TaNb3V6Al2 (R3m)

This crystal was built from Nb2V3Al (R-3m) by replacing 25% of the Nb by Ta in an ordered pattern.

Method
Structure relaxed by r2SCAN in our DFT code. Relaxed separately: PBEsol (our DFT code), the machine-learned potential PET-OMat-S and BEEF-vdW (VASP).

Computing times, on virtual CPUs of a shared AMD EPYC server
Method | k-points | One run
r2SCAN (our DFT code) | 7×7×7 | 1.9 min on 1 CPU
PBEsol (our DFT code) | 7×7×7 | 73 s on 1 CPU
BEEF-vdW (VASP) | 7×7×7 | not given
PET-OMat-S | n/a | under 1 s on 1 CPU
One run is the wall time to compute the 12-atom cell from scratch, at fixed geometry with those k-points, plus any analysis of its bands, orbitals and charges, which differs between methods.

BEEF-vdW is a GGA with nonlocal correlation for dispersion forces, fitted with surface chemistry in mind. The density of states is a broadened average over interpolated bands, and can be 20% or more from the value at the Fermi level itself.

Properties
Property | Method and value
Formation energy (eV/atom) | r2SCAN gives −0.160, PBEsol gives −0.131, PET-OMat-S gives −0.140, BEEF-vdW gives −0.141
Volume per atom (Å³) | r2SCAN gives 15.18, PBEsol gives 14.85, PET-OMat-S gives 15.36, BEEF-vdW gives 15.37
Bulk modulus (GPa) | PBEsol gives 186, PET-OMat-S gives 169
Density of states within 0.4 eV of E_F (states/eV per atom) | r2SCAN gives 1.04, PBEsol gives 1.06, BEEF-vdW gives 1.14
Shear modulus (GPa) | PBEsol gives 73, PET-OMat-S gives 61
Debye temperature from elasticity (K) | PBEsol gives 420, PET-OMat-S gives 385

It has no band gap in r2SCAN, and the states at the Fermi level are mainly V d and Nb d.

Stability
At 0 K, r2SCAN finds no imaginary vibration at the zone centre.

Structure
The crystal is trigonal (R3m). Its primitive cell in extended XYZ format, in Å:
12
Lattice="3.3617 2.6009 -2.454 0 0 4.9079 4.2216 -7.7716 2.454" pbc="T T T"
Al 0 0 4.908
Al 3.79 -2.583 2.454
V 5.685 -3.872 3.684
V 1.899 -1.298 1.227
V 5.685 -3.872 1.224
V 1.899 -1.298 3.681
V 4 -5.176 2.454
V 3.581 0.003 2.454
Ta 4.58 -1.289 0
Nb 5.014 -6.48 4.908
Nb 2.577 1.3 0
Nb 2.997 -3.874 4.908